Relaxed structures: In5P2As3

In In5P2As3, a fraction x of the P atoms was replaced by Sb. Every composition used one cell of 20 atoms with 4 of these sites, and the atoms and the lattice relaxed.

In5P2As3 (C2), relaxed in PBEsol (VASP):
{"group": "C2", "cell": {"a": 13.401, "b": 6.022, "c": 9.479, "beta": 134.87}, "sites": [["As", "2a", 0, 0.0003, 0], ["As", "4c", 0.0982, 0.5001, 0.7964], ["In", "2b", 0, 0.7645, 0.5], ["In", "4c", 0.1063, 0.2501, 0.308], ["In", "4c", 0.2021, 0.7423, 0.1061], ["P", "4c", 0.1998, 0.0002, 0.5979]]}

In5SbPAs3 (P1), relaxed in PBEsol (VASP):
20
Lattice="0.0001 -6.1549 -0.0009 -6.8682 -0.0009 -6.8443 6.8487 -0.0011 -6.8248" pbc="T T T"
In 0.767 -1.4 -11.594
Sb -1.374 -3.076 -10.928
In 3.289 -4.573 -10.213
P 1.383 -6.151 -9.54
In -0.634 -4.754 -8.818
As 4.068 -3.08 -8.184
As -2.79 -0.002 -8.193
In -4.825 -4.574 -7.567
In 2.034 -1.497 -7.557
As 0.029 -3.085 -6.873
In 4.769 -4.715 -6.23
In -2.089 -1.637 -6.239
As 2.694 -6.151 -5.477
As -4.165 -3.073 -5.486
In 0.777 -4.476 -4.76
Sb -1.364 -6.153 -4.094
In 3.299 -1.494 -3.378
P 1.393 -3.072 -2.705
In -0.624 -1.676 -1.983
As 0.038 -0.006 -0.038

In5Sb2As3 (C2), relaxed in PBEsol (VASP):
{"group": "C2", "cell": {"a": 13.945, "b": 6.286, "c": 9.866, "beta": 134.73}, "sites": [["As", "2a", 0, 0.0009, 0], ["As", "4c", 0.1041, 0.5007, 0.8077], ["In", "2b", 0, 0.719, 0.5], ["In", "4c", 0.0875, 0.2505, 0.284], ["In", "4c", 0.1956, 0.7642, 0.0883], ["Sb", "4c", 0.1993, 0.9996, 0.6028]]}
